Ti2SnMoS8 (P3m1)

This crystal was built from Ti2ReMoS8 (P3m1; itself made from MoS2 by substitution) by replacing Re by Sn.

We optimised the atoms and lattice with plane-wave PBE+D3(BJ) in GPAW, keeping the symmetry.

Computing times, on virtual CPUs of a shared server
Method | k-points | One run
PBE+D3(BJ) (GPAW) | 12×12×2 | 1.9 min on 8 CPUs
One run is the wall time to compute the 12-atom cell from scratch, at fixed geometry with those k-points, plus any analysis of its bands, orbitals and charges, which differs between methods.

The density of states is a broadened average over interpolated bands, and can be 20% or more from the value at the Fermi level itself. The formation energy's elemental references include the S8 molecule.

The crystal is trigonal (P3m1). Its primitive cell in extended XYZ format, in Å:
12
Lattice="1.6689 0 2.8907 1.6689 0 -2.8907 0 23.4266 0" pbc="T T T"
S 1.669 7.226 0.964
S 1.669 4.405 -0.964
S 1.669 10.237 0.964
S 1.669 1.418 -0.964
S 1.669 19.058 0.964
S 1.669 16.311 -0.964
S 1.669 22.044 0.964
S 1.669 13.007 -0.964
Ti 1.669 2.904 0.964
Ti 1.669 20.556 -0.964
Mo 1.669 8.729 -0.964
Sn 1.669 14.663 0.964

Method | Formation energy (eV/atom) | Volume per atom (Å³) | Density of states within 0.4 eV of E_F (states/eV per atom)
PBE+D3(BJ) | −0.904 | 18.84 | 0.31

It has no band gap in PBE+D3(BJ), and the states at the Fermi level are mainly Ti d and S p.